Computed properties of Ga2Al3P4As (R3m)

The starting structure is that of AlP (F-43m), with 2/5 of the Al replaced by Ga and 1/5 of the P replaced by As in one ordered arrangement.

Method
VASP relaxed the cell in PBE, with PBE PAW potentials (Al, P, Ga_d, As), a 520 eV cutoff, Gaussian smearing of 0.1 eV. That geometry also served for SCAN (VASP). A copy was also relaxed with the machine-learned potential PET-OMAD-S.

Computing times, on virtual CPUs of a shared server
Method | k-points | One run
PBE (VASP) | 7×7×7 | 4.6 min on 1 CPU
SCAN (VASP) | 7×7×7 | 8.1 min on 2 CPUs
PET-OMAD-S | n/a | under 1 s on 1 CPU
One run is the wall time to compute the 10-atom cell from scratch, at fixed geometry with those k-points, plus any analysis of its bands, orbitals and charges, which differs between methods.

The formation energy's elemental references include orthorhombic P.

Structure
The crystal is trigonal (R3m). Its primitive cell in POSCAR format:
Ga2Al3P4As
1.0
-3.9254 0 0
1.9627 -3.3995 0
1.9627 1.1332 16.0295
Al P Ga As
3 4 2 1
Direct
0.1999 0.5999 0.7998
0.6033 0.8016 0.4049
0.7966 0.3983 0.1949
0.299 0.6495 0.9485
0.5012 0.2506 0.7518
0.7022 0.8511 0.5533
0.098 0.049 0.1469
0.9985 0.9992 0.9977
0.4017 0.2009 0.6026
0.8996 0.4498 0.3494

Ga has 4 P at 2.39 to 2.40 Å.

Properties
Band gap (eV): PBE gives 1.50, SCAN gives 1.78
Formation energy (eV/atom): PBE gives −0.511, PET-OMAD-S gives −0.468
Volume per atom (Å³): PBE gives 21.39, PET-OMAD-S gives 20.80
Bulk modulus (GPa): PET-OMAD-S gives 78
Harmonic-mean hole mass (m_e): PBE gives 0.29

In PBE the gap is nearly direct; the valence edge is mainly As p and P p; the conduction edge is mainly P s, Al p and Ga p.

Stability
At 0 K, PET-OMAD-S finds no imaginary vibration in a supercell of 40 atoms.